Relaxed structures: HfZrTiSe6

The amount of Br in HfZrTiSe6 was varied, by putting it in place of one Se atom (site 5 of 6) in cells of 36 and 9 atoms. In each cell the atoms and the lattice relaxed.

Br substituting for Se (site 5 of 6) in HfZrTiSe6 (P3m1), 4.17% Br, relaxed in PBE+D3(BJ) (VASP):
{"group": "P3m1", "cell": {"a": 7.286, "c": 18.039}, "sites": [["Br", "1a", 0, 0, 0.095], ["Hf", "1c", "2/3", "1/3", 0.0025], ["Hf", "3d", 0.1711, 0.3423, 0], ["Se", "1a", 0, 0, 0.4175], ["Se", "1a", 0, 0, 0.7544], ["Se", "1b", "1/3", "2/3", 0.2521], ["Se", "1b", "1/3", "2/3", 0.5723], ["Se", "1b", "1/3", "2/3", 0.9092], ["Se", "3d", 0.0002, 0.5001, 0.4175], ["Se", "3d", 0.002, 0.501, 0.0919], ["Se", "3d", 0.3309, 0.1654, 0.9129], ["Se", "3d", 0.3333, 0.1667, 0.5722], ["Se", "3d", 0.3343, 0.1671, 0.2523], ["Se", "3d", 0.5001, 0.0003, 0.7545], ["Ti", "1c", "2/3", "1/3", 0.3356], ["Ti", "3d", 0.1667, 0.3334, 0.335], ["Zr", "1c", "2/3", "1/3", 0.663], ["Zr", "3d", 0.1666, 0.3332, 0.6632]]}

Br substituting for Se (site 5 of 6) in HfZrTiSe6 (P3m1), 16.7% Br, relaxed in PBE+D3(BJ) (VASP):
9
Lattice="1.8093 -3.1338 0 -3.6187 0 0 0 0 -18.2247" pbc="T T T"
Hf 0 0 -18.147
Se -1.809 -1.045 -16.561
Se 0 -2.089 -13.745
Zr 0 0 -12.082
Se -1.809 -1.045 -10.434
Se 0 -2.089 -7.646
Ti 0 0 -6.158
Se -1.809 -1.045 -4.641
Br 0 -2.089 -1.709
